Relaxed structures: GaAl5

In GaAl5, one Ga atom in 4 was replaced by Ge, In or Pb. All runs used one cell of 24 atoms, in which the atoms and the lattice relaxed.

GaAl5 (P-3m1), relaxed in r2SCAN (VASP):
{"group": "P-3m1", "cell": {"a": 2.844, "c": 13.754}, "sites": [["Al", "1b", 0, 0, 0.5], ["Al", "2d", "1/3", "2/3", 0.1682], ["Al", "2d", "1/3", "2/3", 0.6662], ["Ga", "1a", 0, 0, 0]]}

GaAl5 (P-3m1), relaxed in MS-PBEl (VASP):
{"group": "P-3m1", "cell": {"a": 2.874, "c": 13.892}, "sites": [["Al", "1b", 0, 0, 0.5], ["Al", "2d", "1/3", "2/3", 0.1678], ["Al", "2d", "1/3", "2/3", 0.6661], ["Ga", "1a", 0, 0, 0]]}

Ge substituting for Ga in GaAl5 (P-3m1), 1 in 4, relaxed in r2SCAN (VASP):
{"group": "P-3m1", "cell": {"a": 5.711, "c": 13.689}, "sites": [["Al", "1b", 0, 0, 0.5], ["Al", "2d", "1/3", "2/3", 0.1666], ["Al", "2d", "1/3", "2/3", 0.6669], ["Al", "3f", 0, 0.5, 0.5], ["Al", "6i", 0.1667, 0.3334, 0.3332], ["Al", "6i", 0.1671, 0.3342, 0.8324], ["Ga", "3e", 0, 0.5, 0], ["Ge", "1a", 0, 0, 0]]}

Ge substituting for Ga in GaAl5 (P-3m1), 1 in 4, relaxed in PBEsol (VASP):
{"group": "P-3m1", "cell": {"a": 5.751, "c": 13.741}, "sites": [["Al", "1b", 0, 0, 0.5], ["Al", "2d", "1/3", "2/3", 0.1662], ["Al", "2d", "1/3", "2/3", 0.6667], ["Al", "3f", 0, 0.5, 0.5], ["Al", "6i", 0.1668, 0.3335, 0.3332], ["Al", "6i", 0.1671, 0.3343, 0.8328], ["Ga", "3e", 0, 0.5, 0], ["Ge", "1a", 0, 0, 0]]}

Ge substituting for Ga in GaAl5 (P-3m1), 1 in 4, relaxed in MS-PBEl (VASP):
{"group": "P-3m1", "cell": {"a": 5.78, "c": 13.819}, "sites": [["Al", "1b", 0, 0, 0.5], ["Al", "2d", "1/3", "2/3", 0.1663], ["Al", "2d", "1/3", "2/3", 0.6668], ["Al", "3f", 0, 0.5, 0.5], ["Al", "6i", 0.1667, 0.3335, 0.3332], ["Al", "6i", 0.1671, 0.3342, 0.8328], ["Ga", "3e", 0, 0.5, 0], ["Ge", "1a", 0, 0, 0]]}

In substituting for Ga in GaAl5 (P-3m1), 1 in 4, relaxed in r2SCAN (VASP):
{"group": "P-3m1", "cell": {"a": 5.728, "c": 13.899}, "sites": [["Al", "1b", 0, 0, 0.5], ["Al", "2d", "1/3", "2/3", 0.1702], ["Al", "2d", "1/3", "2/3", 0.6619], ["Al", "3f", 0, 0.5, 0.5], ["Al", "6i", 0.1671, 0.3342, 0.3364], ["Al", "6i", 0.169, 0.338, 0.8253], ["Ga", "3e", 0, 0.5, 0], ["In", "1a", 0, 0, 0]]}

In substituting for Ga in GaAl5 (P-3m1), 1 in 4, relaxed in PBEsol (VASP):
{"group": "P-3m1", "cell": {"a": 5.767, "c": 13.944}, "sites": [["Al", "1b", 0, 0, 0.5], ["Al", "2d", "1/3", "2/3", 0.1696], ["Al", "2d", "1/3", "2/3", 0.6617], ["Al", "3f", 0, 0.5, 0.5], ["Al", "6i", 0.167, 0.3341, 0.3363], ["Al", "6i", 0.1691, 0.3382, 0.8259], ["Ga", "3e", 0, 0.5, 0], ["In", "1a", 0, 0, 0]]}

In substituting for Ga in GaAl5 (P-3m1), 1 in 4, relaxed in MS-PBEl (VASP):
{"group": "P-3m1", "cell": {"a": 5.796, "c": 14.001}, "sites": [["Al", "1b", 0, 0, 0.5], ["Al", "2d", "1/3", "2/3", 0.1692], ["Al", "2d", "1/3", "2/3", 0.6617], ["Al", "3f", 0, 0.5, 0.5], ["Al", "6i", 0.167, 0.334, 0.3361], ["Al", "6i", 0.1692, 0.3384, 0.8263], ["Ga", "3e", 0, 0.5, 0], ["In", "1a", 0, 0, 0]]}

Pb substituting for Ga in GaAl5 (P-3m1), 1 in 4, relaxed in r2SCAN (VASP):
{"group": "P-3m1", "cell": {"a": 5.78, "c": 13.966}, "sites": [["Al", "1b", 0, 0, 0.5], ["Al", "2d", "1/3", "2/3", 0.1713], ["Al", "2d", "1/3", "2/3", 0.659], ["Al", "3f", 0, 0.5, 0.5], ["Al", "6i", 0.1677, 0.3353, 0.3382], ["Al", "6i", 0.1707, 0.3413, 0.8202], ["Ga", "3e", 0, 0.5, 0], ["Pb", "1a", 0, 0, 0]]}

Pb substituting for Ga in GaAl5 (P-3m1), 1 in 4, relaxed in PBEsol (VASP):
{"group": "P-3m1", "cell": {"a": 5.812, "c": 14.034}, "sites": [["Al", "1b", 0, 0, 0.5], ["Al", "2d", "1/3", "2/3", 0.1707], ["Al", "2d", "1/3", "2/3", 0.659], ["Al", "3f", 0, 0.5, 0.5], ["Al", "6i", 0.1676, 0.3352, 0.3382], ["Al", "6i", 0.1707, 0.3413, 0.8209], ["Ga", "3e", 0, 0.5, 0], ["Pb", "1a", 0, 0, 0]]}

Pb substituting for Ga in GaAl5 (P-3m1), 1 in 4, relaxed in MS-PBEl (VASP):
{"group": "P-3m1", "cell": {"a": 5.849, "c": 14.04}, "sites": [["Al", "1b", 0, 0, 0.5], ["Al", "2d", "1/3", "2/3", 0.1699], ["Al", "2d", "1/3", "2/3", 0.6595], ["Al", "3f", 0, 0.5, 0.5], ["Al", "6i", 0.1675, 0.3351, 0.3374], ["Al", "6i", 0.1709, 0.3419, 0.8219], ["Ga", "3e", 0, 0.5, 0], ["Pb", "1a", 0, 0, 0]]}
